Relaxed structures: VO

Films of VO with (100) faces were cut to different thicknesses. Each has the bulk's composition, and bare surfaces. The in-plane lattice was held at the bulk's, and all atoms relaxed.

VO (P4/nmm), relaxed in r2SCAN+D3(BJ):
{"group": "P4/nmm", "origin": 2, "cell": {"a": 2.828, "c": 4.331}, "sites": [["O", "2c", 0.25, 0.25, 0.1914], ["V", "2c", 0.25, 0.25, 0.7014]]}

The (100) surface of VO (P4/nmm), 4.2 Å film, relaxed in r2SCAN:
6
Lattice="2.8382 0 0 0 4.3611 0 0 0 15.7898" pbc="T T F"
O 0 0.998 6.499
V 0 3.537 6.692
V 1.419 0.806 7.895
O 1.419 2.721 7.895
V 0 3.537 9.097
O 0 0.998 9.29

The (100) surface of VO (P4/nmm), 4.2 Å film, relaxed in PBEsol:
6
Lattice="2.7896 0 0 0 4.4708 0 0 0 15.7898" pbc="T T F"
O 0 0.996 6.492
V 0 3.646 6.781
V 1.395 0.868 7.895
O 1.395 2.761 7.895
V 0 3.646 9.009
O 0 0.996 9.298

The (100) surface of VO (P4/nmm), 4.2 Å film, relaxed in r2SCAN+D3(BJ):
6
Lattice="2.8279 0 0 0 4.3311 0 0 0 15.7898" pbc="T T F"
O 0 0.999 6.497
V 0 3.504 6.682
V 1.414 0.795 7.895
O 1.414 2.708 7.895
V 0 3.504 9.108
O 0 0.999 9.293

The (100) surface of VO (P4/nmm), 7.0 Å film, relaxed in r2SCAN:
10
Lattice="2.8382 0 0 0 4.3611 0 0 0 18.5796" pbc="T T F"
O 0 0.977 6.406
V 0 2.809 6.668
V 1.419 1.246 7.756
O 1.419 3.619 7.853
O 0 0.939 9.29
V 0 3.076 9.29
O 1.419 3.619 10.726
V 1.419 1.246 10.823
V 0 2.809 11.912
O 0 0.977 12.173

The (100) surface of VO (P4/nmm), 7.0 Å film, relaxed in PBEsol:
10
Lattice="2.7896 0 0 0 4.4708 0 0 0 18.5796" pbc="T T F"
O 0 1.095 6.459
V 0 2.901 6.748
V 1.395 1.213 7.823
O 1.395 3.74 7.884
O 0 0.997 9.29
V 0 2.96 9.29
O 1.395 3.74 10.696
V 1.395 1.213 10.757
V 0 2.901 11.832
O 0 1.095 12.121

The (100) surface of VO (P4/nmm), 7.0 Å film, relaxed in r2SCAN+D3(BJ):
10
Lattice="2.8279 0 0 0 4.3311 0 0 0 18.5796" pbc="T T F"
O 0 0.952 6.39
V 0 2.793 6.651
V 1.414 1.245 7.738
O 1.414 3.584 7.854
O 0 0.955 9.29
V 0 3.069 9.29
O 1.414 3.584 10.725
V 1.414 1.245 10.842
V 0 2.793 11.929
O 0 0.952 12.19

The (100) surface of VO (P4/nmm), 9.8 Å film, relaxed in r2SCAN:
14
Lattice="2.8382 0 0 0 4.3611 0 0 0 21.3694" pbc="T T F"
O 0 0.911 6.259
V 0 2.82 6.523
V 1.419 1.35 7.522
O 1.419 3.392 7.909
O 0 1.145 9.155
V 0 3.55 9.531
V 1.419 0.911 10.685
O 1.419 2.795 10.685
V 0 3.55 11.838
O 0 1.145 12.214
O 1.419 3.392 13.46
V 1.419 1.35 13.848
V 0 2.82 14.846
O 0 0.911 15.111

The (100) surface of VO (P4/nmm), 9.8 Å film, relaxed in PBEsol:
14
Lattice="2.7896 0 0 0 4.4708 0 0 0 21.3694" pbc="T T F"
O 0 1 6.299
V 0 2.891 6.57
V 1.395 1.403 7.568
O 1.395 3.45 7.928
O 0 1.105 9.171
V 0 3.659 9.54
V 1.395 0.942 10.685
O 1.395 2.837 10.685
V 0 3.659 11.829
O 0 1.105 12.199
O 1.395 3.45 13.442
V 1.395 1.403 13.801
V 0 2.891 14.799
O 0 1 15.07

The (100) surface of VO (P4/nmm), 9.8 Å film, relaxed in r2SCAN+D3(BJ):
14
Lattice="2.8279 0 0 0 4.3311 0 0 0 21.3694" pbc="T T F"
O 0 0.894 6.262
V 0 2.808 6.526
V 1.414 1.337 7.527
O 1.414 3.376 7.915
O 0 1.146 9.158
V 0 3.518 9.53
V 1.414 0.901 10.685
O 1.414 2.777 10.685
V 0 3.518 11.839
O 0 1.146 12.211
O 1.414 3.376 13.454
V 1.414 1.337 13.843
V 0 2.808 14.843
O 0 0.894 15.107

The (100) surface of VO (P4/nmm), 12.6 Å film, relaxed in r2SCAN:
18
Lattice="2.8382 0 0 0 4.3611 0 0 0 24.1592" pbc="T T F"
O 0 1.413 6.184
V 0 3.859 6.436
V 1.419 0.955 7.442
O 1.419 3.27 7.827
O 0 1.018 9.095
V 0 3.38 9.471
V 1.419 0.701 10.577
O 1.419 2.656 10.665
O 0 0.97 12.08
V 0 3.287 12.08
O 1.419 2.656 13.494
V 1.419 0.701 13.582
V 0 3.38 14.688
O 0 1.018 15.064
O 1.419 3.27 16.332
V 1.419 0.955 16.718
V 0 3.859 17.723
O 0 1.413 17.975

The (100) surface of VO (P4/nmm), 12.6 Å film, relaxed in PBEsol:
18
Lattice="2.7896 0 0 0 4.4708 0 0 0 24.1592" pbc="T T F"
O 0 1.065 6.434
V 0 3.726 6.749
V 1.395 0.95 7.78
O 1.395 2.914 7.878
O 0 1.174 9.267
V 0 3.689 9.382
V 1.395 0.974 10.674
O 1.395 2.935 10.688
O 0 1.187 12.08
V 0 3.699 12.08
V 1.395 0.974 13.485
O 1.395 2.935 13.471
V 0 3.689 14.777
O 0 1.174 14.893
O 1.395 2.914 16.281
V 1.395 0.95 16.379
V 0 3.726 17.41
O 0 1.065 17.725

The (100) surface of VO (P4/nmm), 12.6 Å film, relaxed in r2SCAN+D3(BJ):
18
Lattice="2.8279 0 0 0 4.3311 0 0 0 24.1592" pbc="T T F"
O 0 1.421 6.19
V 0 3.832 6.44
V 1.414 0.958 7.449
O 1.414 3.246 7.832
O 0 1.022 9.102
V 0 3.348 9.462
V 1.414 0.683 10.579
O 1.414 2.64 10.669
O 0 0.963 12.08
V 0 3.235 12.08
O 1.414 2.64 13.49
V 1.414 0.683 13.58
V 0 3.348 14.697
O 0 1.022 15.057
O 1.414 3.246 16.327
V 1.414 0.958 16.711
V 0 3.832 17.719
O 0 1.421 17.969
